Cr3W2 (C2/m)

Cr3W2 was derived from V3W2 (C2/m) by replacing V by Cr.

We optimised the atoms and lattice with plane-wave r2SCAN, keeping the symmetry. For comparison we relaxed it with the hybrid HSE06, PBEsol and the machine-learned potential PET-OMat-S.

Computing times, on virtual CPUs of a shared AMD EPYC server
Method | k-points | One run
r2SCAN | 8×8×6 | 2 min on 1 CPU
PBEsol | 8×8×6 | 77 s on 1 CPU
r2SCAN (second run) | 8×8×6 | 1.8 min on 2 CPUs
HSE06 | 8×8×6 | 90 s on 8 CPUs
PET-OMat-S | n/a | under 1 s on 1 CPU
One run is the wall time to compute the 10-atom cell from scratch, at fixed geometry with those k-points, plus any analysis of its bands, orbitals and charges, which differs between methods.

The properties listed below are for a state with no moment on Cr. HSE06 tends to make a metal's bands too wide and its moments too large, so a GGA is often nearer to measurement. The density of states is a broadened average over interpolated bands, and can be 20% or more from the value at the Fermi level itself.

data_Cr3W2
_symmetry_space_group_name_H-M 'C2/m'
_symmetry_Int_Tables_number 12
_cell_length_a 12.314
_cell_length_b 4.2
_cell_length_c 5.206
_cell_angle_alpha 90
_cell_angle_beta 98.17
_cell_angle_gamma 90
loop_
_atom_site_label
_atom_site_fract_x
_atom_site_fract_y
_atom_site_fract_z
Cr1 0.0999 0 0.4504
Cr2 0.8984 0 0.0478
Cr3 0.7003 0 0.145
W1 0.2966 0 0.3467
W2 0.5019 0 0.2489

Property | Method and value
Formation energy (eV/atom) | r2SCAN gives 0.249, HSE06 gives 0.709, PBEsol gives 0.096, PET-OMat-S gives 0.088
Volume per atom (Å³) | r2SCAN gives 13.33, HSE06 gives 13.20, PBEsol gives 13.12, PET-OMat-S gives 13.56
Bulk modulus (GPa) | r2SCAN gives 286, PBEsol gives 291, PET-OMat-S gives 250
Density of states at E_F (states/eV per atom) | r2SCAN gives 0.58, HSE06 gives 0.41, PBEsol gives 0.66
Shear modulus (GPa) | r2SCAN gives 133, PBEsol gives 133, PET-OMat-S gives 118
Debye temperature from elasticity (K) | r2SCAN gives 449, PBEsol gives 446, PET-OMat-S gives 422

It has no band gap in r2SCAN, and the states at the Fermi level are mainly Cr d. It has none in HSE06 either.

At 0 K, PBEsol finds no imaginary vibration at the zone centre. In r2SCAN it is unstable against its elements.